Crystal record: Tl2MnCoI6 (P-3m1)

The starting structure is that of TlCoCl3 (P6_3/mmc), with half of the Co replaced by Mn and Cl replaced by I in one ordered arrangement.

We optimised the atoms and lattice with plane-wave PBE in VASP, keeping the symmetry. For comparison we relaxed it with the machine-learned potential PET-OMat-S.

Computing times, on virtual CPUs of a shared server
Method | k-points | One run
PBE (VASP) | 4×4×5 | 5.7 min on 4 CPUs
PET-OMat-S | n/a | under 1 s on 1 CPU
One run is the wall time to compute the 10-atom cell from scratch, at fixed geometry with those k-points, plus any analysis of its bands, orbitals and charges, which differs between methods.

A machine-learned potential finds that this structure, once disturbed, distorts and gains at least 23 meV per atom. The density of states is a broadened average over interpolated bands, and can be 20% or more from the value at the Fermi level itself. PBE often misses the gap of magnetic compounds like this one. The formation energy's elemental references include the I2 molecule and antiferromagnetic fcc Mn. The spins were started parallel, and another order may lie lower.

The crystal is trigonal (P-3m1). Its primitive cell in POSCAR format:
Tl2MnCoI6
1.0
7.9695 0 0
-3.9847 6.9017 0
0 0 6.7929
Mn Co I Tl
1 1 6 2
Direct
0 0 0
0 0 0.5
0.8368 0.6735 0.2584
0.8368 0.1632 0.2584
0.6735 0.8368 0.7416
0.1632 0.3265 0.7416
0.3265 0.1632 0.2584
0.1632 0.8368 0.7416
0.3333 0.6667 0.3388
0.6667 0.3333 0.6612

Formation energy (eV/atom): PBE gives −0.458, PET-OMat-S gives −0.485
Spin moment per atom (μB): PBE gives 0.73
Volume per atom (Å³): PBE gives 37.36, PET-OMat-S gives 37.91
Density of states at E_F (states/eV per atom): PBE gives 0.76

It has no band gap in PBE, and the states at the Fermi level are mainly Co d.

At 0 K, PET-OMat-S finds it unstable, with imaginary vibration at the zone centre (down to 32i cm⁻¹).